Relaxed structures: ZrSnS4

Sheets with different numbers of (001) layers were taken from layered ZrSnS4, stacked as in the bulk. Indices refer to the conventional cell of the ordered crystal (Pmc21). On the hexagonal axes of the simpler crystal in which Zr and Sn aren't told apart, (001) is of the type {0001}. Each sheet stands free in vacuum, and its atoms and in-plane lattice relaxed.

ZrSnS4 (Pmc21), relaxed in rVV10 (our DFT code):
{"group": "Pmc2_1", "cell": {"a": 3.708, "b": 6.531, "c": 11.751}, "sites": [["S", "2a", 0, 0.0153, 0.0001], ["S", "2a", 0, 0.3298, 0.7487], ["S", "2b", 0.5, 0.1683, 0.2503], ["S", "2b", 0.5, 0.4948, 0.5011], ["Sn", "2a", 0, 0.3265, 0.3786], ["Zr", "2b", 0.5, 0.171, 0.8712]]}

ZrSnS4 (Pmc21), relaxed in r2SCAN+D3(BJ) (our DFT code):
{"group": "Pmc2_1", "cell": {"a": 3.656, "b": 6.414, "c": 11.86}, "sites": [["S", "2a", 0, 0.0092, 0.9976], ["S", "2a", 0, 0.3328, 0.752], ["S", "2b", 0.5, 0.1697, 0.253], ["S", "2b", 0.5, 0.491, 0.4975], ["Sn", "2a", 0, 0.3292, 0.3761], ["Zr", "2b", 0.5, 0.1704, 0.8738]]}

A sheet of ZrSnS4 (Pmc21), 1 layer, relaxed in HSE06+D3 (VASP):
6
Lattice="6.3992 0 0 0 3.6438 0 0 0 15.965" pbc="T T F"
S 6.34 0 6.526
S 3.129 1.822 6.534
Sn 2.106 0 7.982
Zr 5.305 1.822 7.982
S 4.27 0 9.437
S 1.082 1.822 9.429

A sheet of ZrSnS4 (Pmc21), 1 layer, relaxed in rVV10 (our DFT code):
6
Lattice="6.5147 0 0 0 3.7032 0 0 0 15.965" pbc="T T F"
S 6.432 0 6.506
S 3.204 1.852 6.502
Sn 2.144 0 7.982
Zr 5.401 1.852 7.982
S 4.37 0 9.457
S 1.083 1.852 9.461

A sheet of ZrSnS4 (Pmc21), 1 layer, relaxed in r2SCAN+D3(BJ) (our DFT code):
6
Lattice="6.4163 0 0 0 3.6579 0 0 0 15.965" pbc="T T F"
S 6.359 0 6.525
S 3.141 1.829 6.527
Sn 2.111 0 7.982
Zr 5.319 1.829 7.982
S 4.279 0 9.439
S 1.081 1.829 9.437

A sheet of ZrSnS4 (Pmc21), 2 layers, relaxed in HSE06+D3 (VASP):
12
Lattice="6.3981 0 0 0 3.6425 0 0 0 21.836" pbc="T T F"
S 6.354 0 6.391
S 3.152 1.821 6.395
Sn 2.121 0 7.835
Zr 5.324 1.821 7.855
S 4.284 0 9.301
S 1.104 1.821 9.288
S 0.04 0 12.535
S 3.252 1.821 12.544
Sn 4.273 0 13.99
Zr 1.077 1.821 13.988
S 2.109 0 15.446
S 5.299 1.821 15.436

A sheet of ZrSnS4 (Pmc21), 2 layers, relaxed in rVV10 (our DFT code):
12
Lattice="6.5223 0 0 0 3.7048 0 0 0 21.836" pbc="T T F"
S 6.433 0 6.499
S 3.233 1.852 6.482
Sn 2.136 0 7.928
Zr 5.414 1.852 8.006
S 1.107 1.852 9.438
S 4.375 0 9.452
S 0.083 0 12.391
S 3.304 1.852 12.387
Sn 4.372 0 13.854
Zr 1.109 1.852 13.882
S 2.139 0 15.346
S 5.429 1.852 15.34

A sheet of ZrSnS4 (Pmc21), 2 layers, relaxed in r2SCAN+D3(BJ) (our DFT code):
12
Lattice="6.4157 0 0 0 3.6568 0 0 0 21.836" pbc="T T F"
S 6.373 0 6.488
S 3.171 1.828 6.483
Sn 2.126 0 7.922
Zr 5.342 1.828 7.962
S 4.294 0 9.402
S 1.11 1.828 9.39
S 0.034 0 12.435
S 3.258 1.828 12.442
Sn 4.28 0 13.9
Zr 1.079 1.828 13.886
S 2.11 0 15.349
S 5.318 1.828 15.347
